Relaxed structures: HfZrTi2Si4

In HfZrTi2Si4, every Ti atom was replaced by V, Nb or Ta. Each began in the structure of HfZrTi2Si4, and the atoms and the lattice relaxed within its symmetry.

HfZrV2Si4 (Pmmm), held on the lattice of HfZrTi2Si4, relaxed in PBEsol (GPAW):
{"group": "Pmmm", "cell": {"a": 3.737, "b": 4.443, "c": 7.599}, "sites": [["Hf", "1g", 0, 0.5, 0.5], ["Si", "2q", 0, 0, 0.226], ["Si", "2t", 0.5, 0.5, 0.2262], ["V", "1b", 0.5, 0, 0], ["V", "1e", 0, 0.5, 0], ["Zr", "1d", 0.5, 0, 0.5]]}
